Monoclinic Ga4Al2SbP2N3 from first principles

Ga4Al2SbP2N3 was modelled from Ga4Al2P3As3 (Pm; itself made from GaP by substitution) by replacing As by N, then replacing 33.3% of the P by Sb in an ordered pattern.

We optimised the atoms and lattice with plane-wave PBEsol, keeping the symmetry. For comparison we relaxed it with the machine-learned potential PET-MAD-S 1.6.

Computing times, on virtual CPUs of a shared Intel Xeon (Granite Rapids) server
Method | k-points | One run
PBEsol | 5×9×4 | 2.5 min on 1 CPU
r2SCAN | 5×9×4 | 2.5 min on 1 CPU
HSE06 | 3×5×2 | 3.9 min on 2 CPUs
PET-MAD-S 1.6 | n/a | under 1 s on 1 CPU
One run is the wall time to compute the 12-atom cell from scratch, at fixed geometry with those k-points, plus any analysis of its bands, orbitals and charges, which differs between methods.

A machine-learned potential finds that this structure, once disturbed, distorts and gains at least 13 meV per atom. The density of states is a broadened average over interpolated bands, and can be 20% or more from the value at the Fermi level itself. The formation energy's elemental references include orthorhombic P.

The crystal is monoclinic (Pm). Its primitive cell in POSCAR format:
Ga4Al2SbP2N3
1.0
6.4601 0 -0.0516
0 3.4425 0
-0.0736 0 8.8402
Al Sb P Ga N
2 1 2 4 3
Direct
0.7952 0.5 0.3645
0.3812 0 0.3374
0.1784 0.5 0.8911
0.0103 0 0.2779
0.6426 0 0.9155
0.9548 0 0.0236
0.6593 0 0.6395
0.5082 0.5 0.0525
0.2044 0.5 0.5972
0.5135 0.5 0.2753
0.3619 0 0.5498
0.7902 0.5 0.5757

Property | PBEsol | PET-MAD-S 1.6
Formation energy (eV/atom) | −0.299 | −0.387
Volume per atom (Å³) | 16.38 | 16.25
Bulk modulus (GPa) | n/a | 97
Density of states within 0.4 eV of E_F (states/eV per atom) | 0.16 | n/a

It has no band gap in PBEsol.

At 0 K, PET-MAD-S 1.6 finds no imaginary vibration in a supercell of 24 atoms.